ReHfTe4 (P3m1)

This crystal was built from WSnSe4 (P3m1; itself made from SnS2 by substitution) by replacing Se by Te, then replacing W by Re, then replacing Sn by Hf.

Method
Structure relaxed by rev-vdW-DF2 in the program VASP. Also run on that structure: r2SCAN+rVV10 (VASP) and LDA (GPAW).

Computing times, on virtual CPUs of a shared server
Method | k-points | One run
rev-vdW-DF2 (VASP) | 12×12×3 | not given
LDA (GPAW) | 12×12×3 | 5.4 min on 2 CPUs
r2SCAN+rVV10 (VASP) | 12×12×3 | not given
One run is the wall time to compute the 6-atom cell from scratch, at fixed geometry with those k-points, plus any analysis of its bands, orbitals and charges, which differs between methods.

A machine-learned potential finds that this structure, once disturbed, distorts and gains at least 143 meV per atom. The density of states is a broadened average over interpolated bands, and can be 20% or more from the value at the Fermi level itself. The spins were started parallel, and another order may lie lower.

Structure
The crystal is trigonal (P3m1). Its primitive cell in JSON:
{"lattice_angstrom": [[3.8164, 0.0, 0.0], [-1.9082, 3.3051, 0.0], [0.0, 0.0, 13.2205]], "species": ["Te", "Te", "Te", "Te", "Hf", "Re"], "fractional": [[0.6667, 0.3333, 0.7641], [0.3333, 0.6667, 0.2455], [0.0, 0.0, 0.0032], [0.0, 0.0, 0.4867], [0.3333, 0.6667, 0.6259], [0.6667, 0.3333, 0.1246]]}

Properties
Formation energy (eV/atom): rev-vdW-DF2 gives −0.224
Spin moment per atom (μB): rev-vdW-DF2 gives 0.16, r2SCAN+rVV10 gives 0.30, LDA gives 0.12
Volume per atom (Å³): rev-vdW-DF2 gives 27.79
Density of states at E_F (states/eV per atom): rev-vdW-DF2 gives 0.60, r2SCAN+rVV10 gives 0.54, LDA gives 0.73

It has no band gap in rev-vdW-DF2, and the states at the Fermi level are mainly Re d and Te p.